W3GePb5 (Fmm2)

This crystal was derived from W3GeSi5 (Fmm2; itself made from WSi2 by substitution) by replacing Si by Pb.

How was it computed?
PBE: plane-wave DFT (VASP), gave the structure
r2SCAN: meta-GGA DFT (VASP), at the PBE geometry

Computing times, on virtual CPUs of a shared server
Method | k-points | One run
PBE (VASP) | 7×7×7 | 3.5 min on 4 CPUs
r2SCAN (VASP) | 7×7×7 | 6.2 min on 2 CPUs
One run is the wall time to compute the 9-atom cell from scratch, at fixed geometry with those k-points, plus any analysis of its bands, orbitals and charges, which differs between methods.

The density of states is a broadened average over interpolated bands, and can be 20% or more from the value at the Fermi level itself.

Where are the atoms?
The crystal is orthorhombic, Fmm2 (No. 42), with a = 5.070 Å, b = 15.281 Å, c = 10.247 Å. Its sites are Pb 8c (0, 0.1732, 0.4866), 8c (0, 0.1571, 0.1826), 4a (0, 0, 0.6652); Ge 4a (0, 0, 0.9515); W 8c (0, 0.3430, 0.3382), 4a (0, 0, 0.3685).

What does the calculation predict?
Formation energy (eV/atom): PBE gives 0.879
Volume per atom (Å³): PBE gives 22.05
Density of states at E_F (states/eV per atom): PBE gives 0.68, r2SCAN gives 0.61

It has no band gap in PBE, and the states at the Fermi level are mainly W d. The machine-learned potential SevenNet-0 has no result, as it relaxes the crystal to another structure.

What is known of its stability?
In PBE it is unstable against its elements.